Computed properties of BaPdZn2 (Cmcm)

The starting structure is a calculated one from the Open Quantum Materials Database.

Method
r2SCAN: meta-GGA DFT (our DFT code), gave the structure
PBEsol: plane-wave DFT (our DFT code), relaxed for itself
SevenNet-0: machine-learned potential, relaxed for itself

Computing times, on virtual CPUs of a shared AMD EPYC server
Method | k-points | One run
r2SCAN (our DFT code) | 9×9×5 | 92 s on 1 CPU
r2SCAN (VASP) | 9×9×5 | not given
PBEsol (our DFT code) | 9×9×5 | 61 s on 1 CPU
r2SCAN+SOC (our DFT code) | 9×9×5 | 1.8 min on 2 CPUs
TM (VASP) | 9×9×5 | not given
OFR2 (VASP) | 9×9×5 | not given
HSE06 (our DFT code) | 9×9×5 | 66 s on 12 CPUs
SevenNet-0 | n/a | under 1 s on 1 CPU
One run is the wall time to compute the 8-atom cell from scratch, at fixed geometry with those k-points, plus any analysis of its bands, orbitals and charges, which differs between methods.

The density of states is a broadened average over interpolated bands, and can be 20% or more from the value at the Fermi level itself.

Properties
Property | Method and value
Formation energy (eV/atom) | r2SCAN gives −0.471, PBEsol gives −0.424, SevenNet-0 gives −0.480
Volume per atom (Å³) | r2SCAN gives 23.41, PBEsol gives 22.47, SevenNet-0 gives 24.27
Bulk modulus (GPa) | PBEsol gives 49, SevenNet-0 gives 42
Density of states at E_F (states/eV per atom) | r2SCAN gives 0.45, PBEsol gives 0.46
Shear modulus (GPa) | PBEsol gives 21, SevenNet-0 gives 11
Debye temperature from elasticity (K) | PBEsol gives 206, SevenNet-0 gives 153
Highest phonon at Γ (cm⁻¹) | PBEsol gives 194, SevenNet-0 gives 166

It has no band gap in r2SCAN. It has none in HSE06 either.

Stability
At 0 K, PBEsol finds no imaginary vibration at the zone centre.

Structure
The crystal is orthorhombic (Cmcm). Its primitive cell in extended XYZ format, in Å:
8
Lattice="2.1065 -5.7888 0 2.1065 5.7888 0 0 0 7.6805" pbc="T T T"
Zn 2.107 -2.146 0.457
Zn 2.107 2.146 7.223
Zn 2.107 2.146 4.297
Zn 2.107 -2.146 3.383
Pd 2.107 3.267 1.92
Pd 2.107 -3.267 5.76
Ba 2.107 -5.221 1.92
Ba 2.107 5.221 5.76